KSrZrNbO6 (P4/nmm)

KSrZrNbO6 was modelled from NaSrZrNbO6 (F-43m) by replacing Na by K, then rearranging the Zr and Nb atoms into a pattern of space group P4/nmm.

How was it computed?
The geometry is from r2SCAN (VASP, 520 eV cutoff) under symmetry constraints. Single-point runs followed with the hybrid HSE06@PBE (GPAW).

Computing times, on virtual CPUs of a shared Intel Xeon server
Method | k-points | One run
r2SCAN (VASP) | 4×4×3 | not given
mBJ (VASP) | 4×4×3 | not given
HSE06@PBE (GPAW) | 2×2×2 | 3.3 min on 6 CPUs
One run is the wall time to compute the 20-atom cell from scratch, at fixed geometry with those k-points, plus any analysis of its bands, orbitals and charges, which differs between methods.

A machine-learned potential finds that this structure, once disturbed, distorts and gains at least 14 meV per atom.

Where are the atoms?
The crystal is tetragonal (P4/nmm). Its primitive cell in extended XYZ format, in Å:
20
Lattice="-4.0821 -4.0821 0 -4.0821 4.0821 0 0 0 -8.1642" pbc="T T T"
O -2.09 0 -4.082
O -6.172 0 0
O -6.172 0 -4.082
O -2.09 0 0
O -4.131 2.041 -4.082
O -4.131 -2.041 0
O -4.131 -2.041 -4.082
O -4.131 2.041 0
O -0.048 0 -6.222
O -4.131 0 -1.942
O -0.048 0 -1.942
O -4.131 0 -6.222
K -2.09 -2.041 -2.053
K -2.09 2.041 -6.111
Sr -2.09 -2.041 -6.038
Sr -2.09 2.041 -2.126
Zr -0.048 0 -4.082
Zr -4.131 0 -4.082
Nb -4.131 0 0
Nb -0.048 0 0

What is known of its stability?
At 0 K, the machine-learned potential MACE-MPA-0 finds it unstable, with imaginary vibration at the zone centre (down to 209i cm⁻¹). In r2SCAN another ordering, of space group F-43m, lies 28 meV/atom lower.

What does the calculation predict?
Band gap (eV): r2SCAN gives 1.39, HSE06@PBE gives 2.99
Formation energy (eV/atom): r2SCAN gives −3.208
Volume per atom (Å³): r2SCAN gives 13.60

In r2SCAN the gap is direct in this ordered cell; the valence edge is mainly O p; the conduction edge is mainly Nb d.